Computed properties of ScAu2CrO4 (P-3m1)

The starting structure is that of AuCrO2 (P6_3/mmc), with half of the Cr replaced by Sc in one ordered arrangement.

VASP relaxed the cell in PBE, with PBE PAW potentials (O, Sc_sv, Cr_pv, Au), a 520 eV cutoff, Gaussian smearing of 0.1 eV. That geometry also served for r2SCAN (VASP). A copy was also relaxed with the machine-learned potential MACE-MPA-0.

Computing times, on virtual CPUs of a shared server
Method | k-points | Work | Runs | Total CPU time
PBE (VASP) | 13×13×3 | 4 cells of 8 atoms, relaxed | 43 | 4 h
r2SCAN (VASP) | 13×13×3 | 4 cells of 8 atoms, fixed geometry | 20 | 5.8 h
MACE-MPA-0 | n/a | 4 cells of 8 atoms, relaxed, some with phonons and elastic constants | 125 | 1.1 min
This crystal was computed as one of a series. A total includes any relaxation, mostly from another method's geometry, and further runs for band edges, spin states, other properties or references, whose cells and meshes can differ.

The spins were started parallel, and another order may lie lower.

Property | Method and value
Band gap (eV) | PBE gives 1.04, r2SCAN gives 1.36
Formation energy (eV/atom) | PBE gives −1.735
Spin moment per atom (μB) | PBE gives 0.37, r2SCAN gives 0.37
Volume per atom (Å³) | PBE gives 13.23, MACE-MPA-0 gives 13.40
Bulk modulus (GPa) | MACE-MPA-0 gives 129
Harmonic-mean electron mass (m_e) | PBE gives 0.854

In PBE the valence edge is mainly Au d and Cr d; the conduction edge is mainly Cr d.

At 0 K, MACE-MPA-0 finds no imaginary vibration in a supercell of 32 atoms.

Trigonal, P-3m1 (No. 164), with a = 3.158 Å, c = 12.258 Å
O 2d (1/3, 2/3, 0.4243), 2d (1/3, 2/3, 0.0860)
Sc 1a (0, 0, 0)
Cr 1b (0, 0, 1/2)
Au 2d (1/3, 2/3, 0.2553)

Sc has 6 O at 2.11 Å; Cr has 6 O at 2.05 Å.